Relaxed structures: Co2Pt2SiGe

In Co2Pt2SiGe, every Si atom was replaced by Ti, V, Ga or Pb. Each began in the structure of Co2Pt2SiGe, and the atoms and the lattice relaxed within its symmetry.

Co2Pt2GaGe (P-6m2), held on the lattice of Co2Pt2SiGe, spin-polarized, relaxed in PBEsol (VASP):
{"group": "P-6m2", "cell": {"a": 4.134, "c": 5.269}, "sites": [["Co", "2i", "2/3", "1/3", 0.249], ["Ga", "1a", 0, 0, 0], ["Ge", "1d", "1/3", "2/3", 0.5], ["Pt", "1b", 0, 0, 0.5], ["Pt", "1c", "1/3", "2/3", 0]]}
